Relaxed structures: Ga2Al3BN6

In Ga2Al3BN6, every Ga atom was replaced by Sc, Y or In. Each began in the structure of Ga2Al3BN6, and the atoms and the lattice relaxed within its symmetry.

Y2Al3BN6 (R3), relaxed in r2SCAN (VASP):
{"group": "R3", "cell": {"a": 5.536, "c": 17.182}, "sites": [["Al", "9b", 0.0115, 0.3359, 0.1605], ["B", "3a", 0, 0, 0.0465], ["N", "3a", 0, 0, 0.1942], ["N", "3a", 0, 0, 0.5336], ["N", "3a", 0, 0, 0.8287], ["N", "9b", 0.0413, 0.2836, 0.0488], ["Y", "3a", 0, 0, 0.323], ["Y", "3a", 0, 0, 0.6861]]}

In2Al3BN6 (R3), relaxed in r2SCAN (VASP):
{"group": "R3", "cell": {"a": 5.437, "c": 16.317}, "sites": [["Al", "9b", 0.0009, 0.3405, 0.4973], ["B", "3a", 0, 0, 0.0355], ["In", "3a", 0, 0, 0.3311], ["In", "3a", 0, 0, 0.6639], ["N", "3a", 0, 0, 0.2014], ["N", "3a", 0, 0, 0.5283], ["N", "3a", 0, 0, 0.852], ["N", "9b", 0.0028, 0.2723, 0.0453]]}

Sc2Al3BN6 (R3), held on the lattice of Ga2Al3BN6, relaxed in PBEsol (Quantum ESPRESSO):
{"group": "R3", "cell": {"a": 5.277, "c": 14.74}, "sites": [["Al", "9b", 0.0019, 0.3617, 0.5008], ["B", "3a", 0, 0, 0.9963], ["N", "3a", 0, 0, 0.1123], ["N", "3a", 0, 0, 0.491], ["N", "3a", 0, 0, 0.784], ["N", "9b", 0.0395, 0.4128, 0.6266], ["Sc", "3a", 0, 0, 0.3501], ["Sc", "3a", 0, 0, 0.6441]]}

Sc2Al3BN6 (R3), held on the lattice of Ga2Al3BN6, relaxed in r2SCAN (VASP):
{"group": "R3", "cell": {"a": 5.275, "c": 14.737}, "sites": [["Al", "9b", 0.002, 0.3613, 0.5008], ["B", "3a", 0, 0, 0.9947], ["N", "3a", 0, 0, 0.1142], ["N", "3a", 0, 0, 0.4911], ["N", "3a", 0, 0, 0.7851], ["N", "9b", 0.0399, 0.2932, 0.9593], ["Sc", "3a", 0, 0, 0.3499], ["Sc", "3a", 0, 0, 0.6447]]}
